Monoclinic AuCu2Sn3 from first principles

The starting structure is that of SnCu (P6_3/mmc), with 1/3 of the Cu replaced by Au in one ordered arrangement.

Structure relaxed by PBE in a DFT program. Relaxed separately: the machine-learned potential PET-OMat-S.

Computing times, on virtual CPUs of a shared Intel Xeon (Granite Rapids) server
Method | k-points | One run
PBE | 8×8×4 | 2.2 min on 6 CPUs
r2SCAN | 8×8×4 | 96 s on 6 CPUs
PET-OMat-S | n/a | under 1 s on 1 CPU
One run is the wall time to compute the 12-atom cell from scratch, at fixed geometry with those k-points, plus any analysis of its bands, orbitals and charges, which differs between methods.

The density of states is a broadened average over interpolated bands, and can be 20% or more from the value at the Fermi level itself.

Formation energy (eV/atom): PBE gives −0.074, PET-OMat-S gives −0.084
Bulk modulus (GPa): PET-OMat-S gives 72
Density of states within 0.4 eV of E_F (states/eV per atom): PBE gives 0.38

At 0 K, PET-OMat-S finds no imaginary vibration in a supercell of 48 atoms.

{"space_group": "Cm (No. 8)", "abc_angstrom": [12.849, 4.289, 9.101], "angles": [90, 90.27, 90], "sites": [["Cu", "2a", 0.9976, 0, 0.9999], ["Cu", "2a", 0.8348, 0, 0.1654], ["Cu", "2a", 0.6755, 0, 0.3276], ["Cu", "2a", 0.1622, 0, 0.8464], ["Sn", "2a", 0.0348, 0, 0.2888], ["Sn", "2a", 0.3021, 0, 0.3498], ["Sn", "2a", 0.6881, 0, 0.6488], ["Sn", "2a", 0.9748, 0, 0.7039], ["Sn", "2a", 0.3624, 0, 0.9844], ["Sn", "2a", 0.638, 0, 0.0265], ["Au", "2a", 0.503, 0, 0.4866], ["Au", "2a", 0.3267, 0, 0.672]]}